Computed properties of RhGa2O6 (Pnnm)

This crystal was modelled from IrGa2O6 (Pnnm) by replacing Ir by Rh.

r2SCAN: meta-GGA DFT (VASP), gave the structure
PET-OMat-S: machine-learned potential, relaxed for itself

Computing times, on virtual CPUs of a shared Intel Xeon server
Method | k-points | One run
r2SCAN (VASP) | 7×6×4 | not given
TM (VASP) | 7×6×4 | not given
HSE06 (VASP) | 4×3×2 | not given
PET-OMat-S | n/a | under 1 s on 1 CPU
PBEsol+DMFT (w2dynamics) | 8×8×4 | 23 min on 8 CPUs
One run is the wall time to compute the 18-atom cell from scratch, at fixed geometry with those k-points, plus any analysis of its bands, orbitals and charges, which differs between methods. DMFT's k-points and times are for primitive cells, which can have fewer atoms, and one run covers its bands and all the iterations of its loop.

The density of states is a broadened average over interpolated bands, and can be 20% or more from the value at the Fermi level itself.

Property | Method and value
Formation energy (eV/atom) | r2SCAN gives −1.287
Volume per atom (Å³) | r2SCAN gives 10.61, PET-OMat-S gives 11.10
Bulk modulus (GPa) | PET-OMat-S gives 116
Density of states within 0.4 eV of E_F (states/eV per atom) | r2SCAN gives 0.53

It has no band gap in r2SCAN, and the states at the Fermi level are mainly O p and Rh d. Dynamical mean-field theory (PBEsol+DMFT in w2dynamics; U = 4.5 eV and J = 0.67 eV on Rh d; a static U of 8 eV on O p) describes the paramagnet at 600 K. Such results depend on U and J, and some true Mott insulators stay metals. The paramagnet is a metal whose quasiparticles are damped, so its mass enhancement is rough. It has a mass enhancement of 1.4 and no large unscreened d moment.

At 0 K, PET-OMat-S finds no imaginary vibration in a supercell of 72 atoms.

The crystal is orthorhombic, Pnnm (No. 58), with a = 4.473 Å, b = 5.090 Å, c = 8.392 Å. Its sites are O 4g (0.207, 0.167, 0), 8h (0.267, 0.168, 0.337); Ga 4e (0, 0, 0.190); Rh 2c (0, 1/2, 0).